Relaxed structures: MnNi2Sb

The Mn and Sb atoms of MnNi2Sb were arranged in different patterns on the sites that they share. All patterns used one cell of 16 atoms with 8 of these sites, and the atoms and the lattice relaxed.

MnNi2Sb (P4/mmm), P4/mmm order with 67% unlike pairs, spin-polarized, relaxed in LDA (VASP):
{"group": "P4/mmm", "cell": {"a": 3.692, "c": 3.686}, "sites": [["Mn", "1a", 0, 0, 0], ["Ni", "2e", 0, 0.5, 0.5], ["Sb", "1c", 0.5, 0.5, 0]]}

MnNi2Sb (P4/mmm), P4/mmm order with 33% unlike pairs, spin-polarized, relaxed in LDA (VASP):
{"group": "P4/mmm", "cell": {"a": 3.172, "c": 5.285}, "sites": [["Mn", "1a", 0, 0, 0], ["Ni", "2h", 0.5, 0.5, 0.2287], ["Sb", "1b", 0, 0, 0.5]]}
